Computed properties of YScAu2Ga2 (P-3m1)

The starting structure is a calculated one from the Alexandria database (agm004752768).

Method
The geometry is from r2SCAN (our DFT code, 500 eV cutoff) under symmetry constraints. Single-point runs followed with the hybrid HISS (our DFT code). Values from PBEsol (our DFT code) and the machine-learned potential SevenNet-0 follow a separate relaxation.

Computing times, on virtual CPUs of a shared AMD EPYC server
Method | k-points | One run
r2SCAN (our DFT code) | 9×9×5 | 43 s on 1 CPU
r2SCAN (VASP) | 9×9×5 | not given
PBEsol (our DFT code) | 9×9×5 | 27 s on 1 CPU
mBEEF (VASP) | 9×9×5 | not given
r2SCAN+SOC (our DFT code) | 9×9×5 | 74 s on 1 CPU
HSE06 (our DFT code) | 9×9×5 | 63 s on 6 CPUs
HISS (our DFT code) | 9×9×5 | 53 s on 6 CPUs
SevenNet-0 | n/a | under 1 s on 1 CPU
One run is the wall time to compute the 6-atom cell from scratch, at fixed geometry with those k-points, plus any analysis of its bands, orbitals and charges, which differs between methods.

HISS tends to make a metal's bands too wide and its moments too large, so a GGA is often nearer to measurement. HISS is a doubly range-separated hybrid on PBE, with exact exchange only at middle range. The density of states is a broadened average over interpolated bands, and can be 20% or more from the value at the Fermi level itself.

Structure
{"space_group": "P-3m1 (No. 164)", "abc_angstrom": [4.431, 4.431, 6.901], "angles": [90, 90, 120], "sites": [["Sc", "1b", 0, 0, 0.5], ["Ga", "2d", 0.6667, 0.3333, 0.2849], ["Y", "1a", 0, 0, 0], ["Au", "2d", 0.3333, 0.6667, 0.2791]]}

Stability
At 0 K, PBEsol finds no imaginary vibration at the zone centre, though SevenNet-0 finds a vibration that is very soft or unstable.

Properties
Property | r2SCAN | PBEsol | SevenNet-0 | HISS
Formation energy (eV/atom) | −0.871 | −0.832 | −0.799 | n/a
Volume per atom (Å³) | 19.55 | 19.05 | 19.77 | n/a
Bulk modulus (GPa) | n/a | 106 | 85 | n/a
Density of states at E_F (states/eV per atom) | 0.34 | 0.43 | n/a | 0.26
Shear modulus (GPa) | n/a | 55 | 19 | n/a
Debye temperature from elasticity (K) | n/a | 296 | 175 | n/a
Highest phonon at Γ (cm⁻¹) | n/a | 226 | 185 | n/a

It has no band gap in r2SCAN. It has none in HSE06 or HISS either.